Relaxed structures: Nb2W2Mo

One point defect at a time was put into Nb2W2Mo: Mo-on-Nb antisite; W-on-Mo antisite. The perfect cell has 25 atoms. Its lattice was held, and the atoms relaxed.

Nb2W2Mo (I4/mmm), relaxed in r2SCAN (VASP):
{"group": "I4/mmm", "cell": {"a": 3.207, "c": 16.14}, "sites": [["Mo", "2a", 0, 0, 0], ["Nb", "4e", 0, 0, 0.401], ["W", "4e", 0, 0, 0.203]]}

A neutral Mo-on-Nb antisite in Nb2W2Mo (I4/mmm), 25-atom cell, relaxed in r2SCAN (VASP):
{"group": "I4", "cell": {"a": 7.171, "c": 16.14}, "sites": [["Mo", "2a", 0, 0, 0.3999], ["Mo", "2a", 0, 0, 0.9997], ["Mo", "8c", 0.0988, 0.298, 0.901], ["Nb", "2a", 0, 0, 0.8013], ["Nb", "8c", 0.0999, 0.3002, 0.499], ["Nb", "8c", 0.1007, 0.3, 0.3008], ["W", "2a", 0, 0, 0.1969], ["W", "2a", 0, 0, 0.6029], ["W", "8c", 0.0991, 0.2983, 0.1021], ["W", "8c", 0.1003, 0.3001, 0.697]]}

A neutral Mo-on-Nb antisite in Nb2W2Mo (I4/mmm), 25-atom cell, relaxed in LDA (Quantum ESPRESSO):
{"group": "I4", "cell": {"a": 7.077, "c": 15.903}, "sites": [["Mo", "2a", 0, 0, 0.4], ["Mo", "2a", 0, 0, 0.9995], ["Mo", "8c", 0.0989, 0.2982, 0.9009], ["Nb", "2a", 0, 0, 0.8015], ["Nb", "8c", 0.1002, 0.3003, 0.4989], ["Nb", "8c", 0.1006, 0.3, 0.3008], ["W", "2a", 0, 0, 0.1973], ["W", "2a", 0, 0, 0.6025], ["W", "8c", 0.0991, 0.2984, 0.1018], ["W", "8c", 0.1003, 0.3, 0.6975]]}

A neutral W-on-Mo antisite in Nb2W2Mo (I4/mmm), 25-atom cell, relaxed in r2SCAN (VASP):
{"group": "I4/m", "cell": {"a": 7.171, "c": 16.14}, "sites": [["Mo", "8h", 0.1009, 0.3002, 0.5], ["Nb", "4e", 0, 0, 0.401], ["Nb", "16i", 0.1003, 0.3006, 0.0992], ["W", "2a", 0, 0, 0], ["W", "4e", 0, 0, 0.2026], ["W", "16i", 0.0999, 0.2998, 0.297]]}

A neutral W-on-Mo antisite in Nb2W2Mo (I4/mmm), 25-atom cell, relaxed in LDA (Quantum ESPRESSO):
{"group": "I4/m", "cell": {"a": 7.077, "c": 15.903}, "sites": [["Mo", "8h", 0.1006, 0.3001, 0.5], ["Nb", "4e", 0, 0, 0.4011], ["Nb", "16i", 0.1003, 0.3006, 0.0992], ["W", "2a", 0, 0, 0], ["W", "4e", 0, 0, 0.2022], ["W", "16i", 0.0999, 0.2998, 0.2974]]}
